Crystal record: InYAl2N4 (P3m1)

This crystal was built from InGaAl2N4 (P3m1; itself made from AlN by substitution) by replacing Ga by Y.

Method
PBE: plane-wave DFT (VASP), gave the structure
G0W0@PBE: many-body GW (VASP), at the PBE geometry
PET-MAD-S 1.6: machine-learned potential, relaxed for itself

Computing times, on virtual CPUs of a shared server
Method | k-points | One run
PBE (VASP) | 8×8×2 | 70 s on 1 CPU
r2SCAN (VASP) | 8×8×2 | 4.5 min on 1 CPU
HSE06 (VASP) | 5×5×1 | 5.1 min on 1 CPU
G0W0@PBE (VASP) | 4×4×1 | 7.3 min on 4 CPUs
PET-MAD-S 1.6 | n/a | under 1 s on 1 CPU
One run is the wall time to compute the 8-atom cell from scratch, at fixed geometry with those k-points, plus any analysis of its bands, orbitals and charges, which differs between methods.

The G0W0@PBE gap is rough, as its k-mesh is coarse.

Properties
Property | Method and value
Band gap (eV) | PBE gives 1.40, G0W0@PBE gives 2.30
Formation energy (eV/atom) | PBE gives −0.868, PET-MAD-S 1.6 gives −1.094
Volume per atom (Å³) | PBE gives 13.83, PET-MAD-S 1.6 gives 13.53
Bulk modulus (GPa) | PBE gives 140, PET-MAD-S 1.6 gives 154
Harmonic-mean electron mass (m_e) | PBE gives 0.213
Harmonic-mean hole mass (m_e) | PBE gives 0.66

In PBE the gap is direct; the valence edge is mainly N p.

Stability
At 0 K, PBE finds no imaginary vibration at the zone centre.

Structure
The crystal is trigonal (P3m1). Its primitive cell in POSCAR format:
InYAl2N4
1.0
0 2.9404 1.6976
0 -2.9404 1.6976
11.079 0 0
N Al Y In
4 2 1 1
Direct
0 0 0.452
0.6667 0.3333 0.1783
0 0 0.9577
0.6667 0.3333 0.6669
0.6667 0.3333 0.4979
0.6667 0.3333 0.0083
0 0 0.7473
0 0 0.2515

Y has 4 N at 2.15 to 2.33 Å; Al has 4 N at 1.87 to 2.04 Å; In has 4 N at 2.12 to 2.22 Å.